Relaxed structures: Al2NP

A uniaxial stress strained Al2NP along [100]. Positive strain is tensile. Indices refer to the conventional cell of the ordered crystal (P-4m2). The atoms and the rest of the lattice relaxed, so that the only stress is the imposed one.

Al2NP (P-4m2), -0.8% uniaxial strain along [100], relaxed in PBEsol (our DFT code):
{"group": "Pmm2", "cell": {"a": 3.45, "b": 3.482, "c": 4.903}, "sites": [["Al", "1b", 0, 0.5, 0.1935], ["Al", "1c", 0.5, 0, 0.8047], ["N", "1a", 0, 0, 0.0005], ["P", "1d", 0.5, 0.5, 0.5013]]}

Al2NP (P-4m2), -0.8% uniaxial strain along [100], relaxed in LDA (VASP):
{"group": "Pmm2", "cell": {"a": 3.428, "b": 3.46, "c": 4.879}, "sites": [["Al", "1b", 0, 0.5, 0.1932], ["Al", "1c", 0.5, 0, 0.8051], ["N", "1a", 0, 0, 0.0005], ["P", "1d", 0.5, 0.5, 0.5013]]}

Al2NP (P-4m2), -0.8% uniaxial strain along [100], relaxed in r2SCAN (our DFT code):
{"group": "Pmm2", "cell": {"a": 3.453, "b": 3.481, "c": 4.908}, "sites": [["Al", "1b", 0, 0.5, 0.1963], ["Al", "1c", 0.5, 0, 0.8026], ["N", "1a", 0, 0, 0.0003], ["P", "1d", 0.5, 0.5, 0.5009]]}

Al2NP (P-4m2), -1.6% uniaxial strain along [100], relaxed in PBEsol (our DFT code):
{"group": "Pmm2", "cell": {"a": 3.422, "b": 3.483, "c": 4.928}, "sites": [["Al", "1b", 0, 0.5, 0.193], ["Al", "1c", 0.5, 0, 0.8038], ["N", "1a", 0, 0, 0.0009], ["P", "1d", 0.5, 0.5, 0.5023]]}

Al2NP (P-4m2), -1.6% uniaxial strain along [100], relaxed in LDA (VASP):
{"group": "Pmm2", "cell": {"a": 3.4, "b": 3.461, "c": 4.904}, "sites": [["Al", "1b", 0, 0.5, 0.1926], ["Al", "1c", 0.5, 0, 0.8042], ["N", "1a", 0, 0, 0.0009], ["P", "1d", 0.5, 0.5, 0.5023]]}

Al2NP (P-4m2), -1.6% uniaxial strain along [100], relaxed in r2SCAN (our DFT code):
{"group": "Pmm2", "cell": {"a": 3.425, "b": 3.48, "c": 4.932}, "sites": [["Al", "1b", 0, 0.5, 0.196], ["Al", "1c", 0.5, 0, 0.8018], ["N", "1a", 0, 0, 0.0006], ["P", "1d", 0.5, 0.5, 0.5017]]}

Al2NP (P-4m2), -2.4% uniaxial strain along [100], relaxed in PBEsol (our DFT code):
{"group": "Pmm2", "cell": {"a": 3.394, "b": 3.482, "c": 4.955}, "sites": [["Al", "1b", 0, 0.5, 0.1923], ["Al", "1c", 0.5, 0, 0.8031], ["N", "1a", 0, 0, 0.0014], ["P", "1d", 0.5, 0.5, 0.5032]]}

Al2NP (P-4m2), -2.4% uniaxial strain along [100], relaxed in LDA (VASP):
{"group": "Pmm2", "cell": {"a": 3.373, "b": 3.46, "c": 4.931}, "sites": [["Al", "1b", 0, 0.5, 0.1919], ["Al", "1c", 0.5, 0, 0.8035], ["N", "1a", 0, 0, 0.0014], ["P", "1d", 0.5, 0.5, 0.5032]]}

Al2NP (P-4m2), -2.4% uniaxial strain along [100], relaxed in r2SCAN (our DFT code):
{"group": "Pmm2", "cell": {"a": 3.398, "b": 3.479, "c": 4.955}, "sites": [["Al", "1b", 0, 0.5, 0.1958], ["Al", "1c", 0.5, 0, 0.801], ["N", "1a", 0, 0, 0.0009], ["P", "1d", 0.5, 0.5, 0.5024]]}

Al2NP (P-4m2), -2.4% uniaxial strain along [100], other dimensions held, relaxed in PBEsol (our DFT code):
{"group": "Pmm2", "cell": {"a": 3.394, "b": 3.478, "c": 4.881}, "sites": [["Al", "1b", 0, 0.5, 0.1912], ["Al", "1c", 0.5, 0, 0.8043], ["N", "1a", 0, 0, 0.0015], ["P", "1d", 0.5, 0.5, 0.503]]}

Al2NP (P-4m2), -2.4% uniaxial strain along [100], other dimensions held, relaxed in LDA (VASP):
{"group": "Pmm2", "cell": {"a": 3.373, "b": 3.455, "c": 4.858}, "sites": [["Al", "1b", 0, 0.5, 0.1908], ["Al", "1c", 0.5, 0, 0.8047], ["N", "1a", 0, 0, 0.0015], ["P", "1d", 0.5, 0.5, 0.5031]]}

Al2NP (P-4m2), -2.4% uniaxial strain along [100], other dimensions held, relaxed in r2SCAN (our DFT code):
{"group": "Pmm2", "cell": {"a": 3.398, "b": 3.481, "c": 4.886}, "sites": [["Al", "1b", 0, 0.5, 0.1944], ["Al", "1c", 0.5, 0, 0.8021], ["N", "1a", 0, 0, 0.0011], ["P", "1d", 0.5, 0.5, 0.5024]]}
